Tetragonal Cd3SnSe4 from first principles

This crystal was derived from Cd3ZnTe4 (I-42m) by replacing Te by Se, then replacing Zn by Sn.

The geometry is from HSE06 (our DFT code, 420 eV cutoff) under symmetry constraints. Values from r2SCAN (our DFT code) and the machine-learned potential PET-OMAD-S follow a separate relaxation.

Computing times, on virtual CPUs of a shared AMD EPYC server
Method | k-points | One run
HSE06 (our DFT code) | 4×4×4 | 2.4 min on 2 CPUs
r2SCAN (our DFT code) | 6×6×6 | 95 s on 1 CPU
TASK (GPAW) | 6×6×6 | not given
r2SCAN0 (our DFT code) | 3×3×3 | 1.7 min on 2 CPUs
PET-OMAD-S | n/a | under 1 s on 1 CPU
One run is the wall time to compute the 8-atom cell from scratch, at fixed geometry with those k-points, plus any analysis of its bands, orbitals and charges, which differs between methods. Semilocal runs correct the energies, forces and stresses of HSE06 (our DFT code) and r2SCAN0 (our DFT code) for a coarse k-mesh, and a single run's time leaves them out.

Band gap (eV): HSE06 gives 1.59, r2SCAN gives 1.25
Formation energy (eV/atom): HSE06 gives −0.580, r2SCAN gives −0.577, PET-OMAD-S gives −0.434
Volume per atom (Å³): HSE06 gives 31.21, r2SCAN gives 31.03, PET-OMAD-S gives 30.26
Harmonic-mean hole mass (m_e): r2SCAN gives 0.77
Highest TO phonon at Γ (cm⁻¹): HSE06 gives 171, r2SCAN gives 174, PET-OMAD-S gives 178

In HSE06 the gap is indirect. r2SCAN0 typically makes a semiconductor's gap 0.7 eV too wide. The hybrid r2SCAN0 in our DFT code disagrees on the band gap, giving 2.36 eV. Local-orbital LDA in the program CP2K disagrees on the band gap, giving 0.75 eV.

At 0 K, HSE06 finds no imaginary vibration at the zone centre, though PBEsol in our DFT code finds it unstable against strain.

The crystal is tetragonal (I-42m). Its primitive cell in extended XYZ format, in Å:
8
Lattice="-3.1541 3.1541 6.2745 3.1541 -3.1541 6.2745 3.1541 3.1541 -6.2745" pbc="T T T"
Sn 0 0 6.274
Cd 0 0 0
Cd 3.154 0 3.137
Cd 0 3.154 3.137
Se 1.677 -1.677 4.617
Se 1.477 1.477 1.657
Se -1.677 1.677 4.617
Se 1.677 1.677 7.932

Cd has 4 Se at 2.67 to 2.68 Å; Sn has 4 Se at 2.89 Å.